Crystal record: Mg8TiSi3Se16 (Pm)

Mg8TiSi3Se16 was built from Mg2SiO4 (Pnma) by replacing 25% of the Si by Ge in an ordered pattern, then replacing Ge by Ti, then replacing O by Se.

How was it computed?
We optimised the atoms and lattice with plane-wave r2SCAN in VASP, keeping the symmetry. We then ran G0W0@r2SCAN (VASP) on the result.

Computing times, on virtual CPUs of a shared Intel Xeon server
Method | k-points | One run
r2SCAN (VASP) | 2×3×4 | not given
r2SCAN (GPAW) | 2×3×4 | 78 min on 8 CPUs
r2SCAN+rVV10 (VASP) | 2×3×4 | not given
B3PW91 (VASP) | 1×2×2 | not given
HSE06 (VASP) | 1×2×2 | not given
G0W0@r2SCAN (VASP) | 1×2×2 | not given
evGW0@r2SCAN (VASP) | 1×1×2 | not given
PBEsol+DMFT (w2dynamics) | 6×4×4 | not given
One run is the wall time to compute the 28-atom cell from scratch, at fixed geometry with those k-points, plus any analysis of its bands, orbitals and charges, which differs between methods. DMFT's k-points and times are for primitive cells, which can have fewer atoms, and one run covers its bands and all the iterations of its loop.

The G0W0@r2SCAN gap is rough, as its basis and k-mesh aren't fully converged.

Where are the atoms?
data_Mg8TiSi3Se16
_symmetry_space_group_name_H-M 'Pm'
_symmetry_Int_Tables_number 6
_cell_length_a 6.273
_cell_length_b 7.837
_cell_length_c 13.427
_cell_angle_alpha 90
_cell_angle_beta 90.06
_cell_angle_gamma 90
loop_
_atom_site_label
_atom_site_fract_x
_atom_site_fract_y
_atom_site_fract_z
Se1 0.7549 0 0.4317
Se2 0.2429 0.5 0.5682
Se3 0.2575 0.5 0.0673
Se4 0.7512 0 0.9252
Se5 0.2262 0 0.093
Se6 0.7646 0.5 0.9069
Se7 0.7343 0.5 0.4107
Se8 0.2632 0 0.5918
Se9 0.2494 0.2711 0.334
Se10 0.7488 0.229 0.666
Se11 0.7569 0.2424 0.1698
Se12 0.2497 0.2713 0.8326
Mg1 0.4989 0.2501 0.5003
Mg2 0.9985 0.2514 0.9992
Mg3 0.0024 0 0.2681
Mg4 0.9948 0.5 0.7315
Mg5 0.5044 0.5 0.2353
Mg6 0.4941 0 0.7657
Ti1 0.6035 0 0.0894
Si1 0.4044 0.5 0.911
Si2 0.0936 0.5 0.4122
Si3 0.9038 0 0.5881

What does the calculation predict?
Property | r2SCAN | G0W0@r2SCAN
Band gap (eV) | 1.90 | 3.23
Formation energy (eV/atom) | −1.141 | n/a
Volume per atom (Å³) | 23.57 | n/a
Harmonic-mean electron mass (m_e) | 2.614 | n/a

In r2SCAN the gap is indirect; the valence edge is mainly Se p; the conduction edge is mainly Ti d. The self-consistent evGW0@r2SCAN in the program VASP gives a band gap of 3.60 eV. Dynamical mean-field theory (PBEsol+DMFT in w2dynamics; U = 4.6 eV and J = 0.57 eV on Ti d; a static U of 3 eV on Se p) describes the paramagnet at 600 K. Such results depend on U and J, and a gap is typically 0.6 eV off. The paramagnet is an insulator, whose states are 2% Ti d just below the gap and 76% just above. It has a gap of about 2.0 eV and no large unscreened d moment.